Relaxed structures: AlBP2

In AlBP2, every P atom was replaced by As or Sb. Each began in the structure of AlBP2, and the atoms and the lattice relaxed within its symmetry.

AlBAs2 (R3m), held on the lattice of AlBP2, relaxed in PBE:
{"group": "R3m", "cell": {"a": 3.537, "c": 17.932}, "sites": [["Al", "3a", 0, 0, 0.9972], ["As", "3a", 0, 0, 0.3875], ["As", "3a", 0, 0, 0.8659], ["B", "3a", 0, 0, 0.4994]]}
